Crystal record: In4Al3P6As (R3m)

The starting structure is that of InP (F-43m), with 1/7 of the P replaced by As and 3/7 of the In replaced by Al in one ordered arrangement.

How was it computed?
Structure relaxed by r2SCAN in the program VASP. Also run on that structure: the hybrid HSE06 (VASP). Relaxed separately: PBEsol (VASP).

Computing times, on virtual CPUs of a shared Intel Xeon server
Method | k-points | One run
r2SCAN (VASP) | 9×9×9 | 3.4 min on 16 CPUs
PBEsol (VASP) | 9×9×9 | 3 min on 8 CPUs
MS-PBEl (VASP) | 9×9×9 | 8 min on 8 CPUs
HSE06 (VASP) | 5×5×5 | 88 min on 16 CPUs
One run is the wall time to compute the 14-atom cell from scratch, at fixed geometry with those k-points, plus any analysis of its bands, orbitals and charges, which differs between methods.

The formation energy's elemental references include orthorhombic P.

What does the calculation predict?
Property | Method and value
Band gap (eV) | r2SCAN gives 1.48, HSE06 gives 1.86, PBEsol gives 1.05
Formation energy (eV/atom) | r2SCAN gives −0.495, PBEsol gives −0.326
Volume per atom (Å³) | r2SCAN gives 23.76, PBEsol gives 23.57
Harmonic-mean electron mass (m_e) | r2SCAN gives 0.388

In r2SCAN the gap is indirect; the valence edge is mainly P p.

What is known of its stability?
At 0 K, the machine-learned potential PET-OMat-S finds no imaginary vibration in a supercell of 56 atoms.

Where are the atoms?
data_In4Al3P6As
_symmetry_space_group_name_H-M 'R3m'
_symmetry_Int_Tables_number 160
_cell_length_a 4.062
_cell_length_b 4.062
_cell_length_c 69.807
_cell_angle_alpha 90
_cell_angle_beta 90
_cell_angle_gamma 120
loop_
_atom_site_label
_atom_site_fract_x
_atom_site_fract_y
_atom_site_fract_z
Al1 0 0 0.7184
Al2 0 0 0.4293
Al3 0 0 0.1402
P1 0 0 0.7524
P2 0 0 0.4633
P3 0 0 0.1739
P4 0 0 0.8902
P5 0 0 0.6064
P6 0 0 0.3227
As1 0 0 0.0404
In1 0 0 0.0026
In2 0 0 0.8537
In3 0 0 0.57
In4 0 0 0.2863